Relaxed structures: W2Mo3C5

In W2Mo3C5, every Mo atom was replaced by Ti, V or Nb. Each began in the structure of W2Mo3C5, and the atoms and the lattice relaxed within its symmetry.

W2Mo3C5 (P-6m2), relaxed in r2SCAN (our DFT code):
{"group": "P-6m2", "cell": {"a": 2.912, "c": 14.131}, "sites": [["C", "1d", "1/3", "2/3", 0.5], ["C", "2h", "1/3", "2/3", 0.1001], ["C", "2h", "1/3", "2/3", 0.3001], ["Mo", "1a", 0, 0, 0], ["Mo", "2g", 0, 0, 0.4003], ["W", "2g", 0, 0, 0.2001]]}

W2Mo3C5 (P-6m2), relaxed in PBEsol (our DFT code):
{"group": "P-6m2", "cell": {"a": 2.895, "c": 14.071}, "sites": [["C", "1d", "1/3", "2/3", 0.5], ["C", "2h", "1/3", "2/3", 0.0999], ["C", "2h", "1/3", "2/3", 0.3004], ["Mo", "1a", 0, 0, 0], ["Mo", "2g", 0, 0, 0.4004], ["W", "2g", 0, 0, 0.2002]]}

W2Mo3C5 (P-6m2), relaxed in LDA (VASP):
{"group": "P-6m2", "cell": {"a": 2.884, "c": 14.02}, "sites": [["C", "1d", "1/3", "2/3", 0.5], ["C", "2h", "1/3", "2/3", 0.0997], ["C", "2h", "1/3", "2/3", 0.3008], ["Mo", "1a", 0, 0, 0], ["Mo", "2g", 0, 0, 0.4005], ["W", "2g", 0, 0, 0.2002]]}

W2Mo3C5 (P-6m2), relaxed in r2SCAN+rVV10 (our DFT code):
{"group": "P-6m2", "cell": {"a": 2.906, "c": 14.117}, "sites": [["C", "1d", "1/3", "2/3", 0.5], ["C", "2h", "1/3", "2/3", 0.1], ["C", "2h", "1/3", "2/3", 0.3001], ["Mo", "1a", 0, 0, 0], ["Mo", "2g", 0, 0, 0.4003], ["W", "2g", 0, 0, 0.2001]]}

W2Ti3C5 (P-6m2), spin-polarized, relaxed in r2SCAN (our DFT code):
{"group": "P-6m2", "cell": {"a": 2.972, "c": 13.82}, "sites": [["C", "1d", "1/3", "2/3", 0.5], ["C", "2h", "1/3", "2/3", 0.1031], ["C", "2h", "1/3", "2/3", 0.2981], ["Ti", "1a", 0, 0, 0], ["Ti", "2g", 0, 0, 0.4021], ["W", "2g", 0, 0, 0.2011]]}

W2Ti3C5 (P-6m2), spin-polarized, relaxed in PBEsol (our DFT code):
{"group": "P-6m2", "cell": {"a": 2.948, "c": 13.798}, "sites": [["C", "1d", "1/3", "2/3", 0.5], ["C", "2h", "1/3", "2/3", 0.1028], ["C", "2h", "1/3", "2/3", 0.2981], ["Ti", "1a", 0, 0, 0], ["Ti", "2g", 0, 0, 0.4022], ["W", "2g", 0, 0, 0.201]]}

W2Ti3C5 (P-6m2), spin-polarized, relaxed in LDA (VASP):
{"group": "P-6m2", "cell": {"a": 2.933, "c": 13.74}, "sites": [["C", "1d", "1/3", "2/3", 0.5], ["C", "2h", "1/3", "2/3", 0.1024], ["C", "2h", "1/3", "2/3", 0.2986], ["Ti", "1a", 0, 0, 0], ["Ti", "2g", 0, 0, 0.4023], ["W", "2g", 0, 0, 0.201]]}

W2Ti3C5 (P-6m2), spin-polarized, relaxed in r2SCAN+rVV10 (our DFT code):
{"group": "P-6m2", "cell": {"a": 2.965, "c": 13.809}, "sites": [["C", "1d", "1/3", "2/3", 0.5], ["C", "2h", "1/3", "2/3", 0.103], ["C", "2h", "1/3", "2/3", 0.2983], ["Ti", "1a", 0, 0, 0], ["Ti", "2g", 0, 0, 0.4021], ["W", "2g", 0, 0, 0.2011]]}

W2V3C5 (P-6m2), relaxed in r2SCAN (our DFT code):
{"group": "P-6m2", "cell": {"a": 2.875, "c": 13.6}, "sites": [["C", "1d", "1/3", "2/3", 0.5], ["C", "2h", "1/3", "2/3", 0.0983], ["C", "2h", "1/3", "2/3", 0.3049], ["V", "1a", 0, 0, 0], ["V", "2g", 0, 0, 0.4042], ["W", "2g", 0, 0, 0.2016]]}

W2V3C5 (P-6m2), relaxed in PBEsol (our DFT code):
{"group": "P-6m2", "cell": {"a": 2.853, "c": 13.577}, "sites": [["C", "1d", "1/3", "2/3", 0.5], ["C", "2h", "1/3", "2/3", 0.0982], ["C", "2h", "1/3", "2/3", 0.305], ["V", "1a", 0, 0, 0], ["V", "2g", 0, 0, 0.404], ["W", "2g", 0, 0, 0.2016]]}

W2V3C5 (P-6m2), relaxed in LDA (VASP):
{"group": "P-6m2", "cell": {"a": 2.841, "c": 13.534}, "sites": [["C", "1d", "1/3", "2/3", 0.5], ["C", "2h", "1/3", "2/3", 0.0979], ["C", "2h", "1/3", "2/3", 0.3055], ["V", "1a", 0, 0, 0], ["V", "2g", 0, 0, 0.4042], ["W", "2g", 0, 0, 0.2017]]}

W2V3C5 (P-6m2), relaxed in r2SCAN+rVV10 (our DFT code):
{"group": "P-6m2", "cell": {"a": 2.868, "c": 13.588}, "sites": [["C", "1d", "1/3", "2/3", 0.5], ["C", "2h", "1/3", "2/3", 0.0982], ["C", "2h", "1/3", "2/3", 0.305], ["V", "1a", 0, 0, 0], ["V", "2g", 0, 0, 0.4042], ["W", "2g", 0, 0, 0.2016]]}

W2Nb3C5 (P-6m2), relaxed in r2SCAN (our DFT code):
{"group": "P-6m2", "cell": {"a": 2.989, "c": 14.314}, "sites": [["C", "1d", "1/3", "2/3", 0.5], ["C", "2h", "1/3", "2/3", 0.1042], ["C", "2h", "1/3", "2/3", 0.2941], ["Nb", "1a", 0, 0, 0], ["Nb", "2g", 0, 0, 0.3996], ["W", "2g", 0, 0, 0.1995]]}

W2Nb3C5 (P-6m2), relaxed in PBEsol (our DFT code):
{"group": "P-6m2", "cell": {"a": 2.967, "c": 14.269}, "sites": [["C", "1d", "1/3", "2/3", 0.5], ["C", "2h", "1/3", "2/3", 0.1039], ["C", "2h", "1/3", "2/3", 0.2945], ["Nb", "1a", 0, 0, 0], ["Nb", "2g", 0, 0, 0.3996], ["W", "2g", 0, 0, 0.1994]]}

W2Nb3C5 (P-6m2), relaxed in LDA (VASP):
{"group": "P-6m2", "cell": {"a": 2.963, "c": 14.269}, "sites": [["C", "1d", "1/3", "2/3", 0.5], ["C", "2h", "1/3", "2/3", 0.1043], ["C", "2h", "1/3", "2/3", 0.2939], ["Nb", "1a", 0, 0, 0], ["Nb", "2g", 0, 0, 0.3993], ["W", "2g", 0, 0, 0.1993]]}

W2Nb3C5 (P-6m2), relaxed in r2SCAN+rVV10 (our DFT code):
{"group": "P-6m2", "cell": {"a": 2.983, "c": 14.302}, "sites": [["C", "1d", "1/3", "2/3", 0.5], ["C", "2h", "1/3", "2/3", 0.1041], ["C", "2h", "1/3", "2/3", 0.2942], ["Nb", "1a", 0, 0, 0], ["Nb", "2g", 0, 0, 0.3996], ["W", "2g", 0, 0, 0.1994]]}

W2Nb3C5 (P-6m2), held on the lattice of W2Mo3C5, relaxed in r2SCAN (our DFT code):
{"group": "P-6m2", "cell": {"a": 2.912, "c": 14.131}, "sites": [["C", "1d", "1/3", "2/3", 0.5], ["C", "2h", "1/3", "2/3", 0.1037], ["C", "2h", "1/3", "2/3", 0.2948], ["Nb", "1a", 0, 0, 0], ["Nb", "2g", 0, 0, 0.3996], ["W", "2g", 0, 0, 0.1995]]}

W2Nb3C5 (P-6m2), held on the lattice of W2Mo3C5, relaxed in PBEsol (our DFT code):
{"group": "P-6m2", "cell": {"a": 2.895, "c": 14.071}, "sites": [["C", "1d", "1/3", "2/3", 0.5], ["C", "2h", "1/3", "2/3", 0.1035], ["C", "2h", "1/3", "2/3", 0.2951], ["Nb", "1a", 0, 0, 0], ["Nb", "2g", 0, 0, 0.3996], ["W", "2g", 0, 0, 0.1995]]}

W2Nb3C5 (P-6m2), held on the lattice of W2Mo3C5, relaxed in LDA (VASP):
{"group": "P-6m2", "cell": {"a": 2.884, "c": 14.02}, "sites": [["C", "1d", "1/3", "2/3", 0.5], ["C", "2h", "1/3", "2/3", 0.1037], ["C", "2h", "1/3", "2/3", 0.2947], ["Nb", "1a", 0, 0, 0], ["Nb", "2g", 0, 0, 0.3994], ["W", "2g", 0, 0, 0.1994]]}

W2Nb3C5 (P-6m2), held on the lattice of W2Mo3C5, relaxed in r2SCAN+rVV10 (our DFT code):
{"group": "P-6m2", "cell": {"a": 2.906, "c": 14.117}, "sites": [["C", "1d", "1/3", "2/3", 0.5], ["C", "2h", "1/3", "2/3", 0.1037], ["C", "2h", "1/3", "2/3", 0.2948], ["Nb", "1a", 0, 0, 0], ["Nb", "2g", 0, 0, 0.3996], ["W", "2g", 0, 0, 0.1994]]}
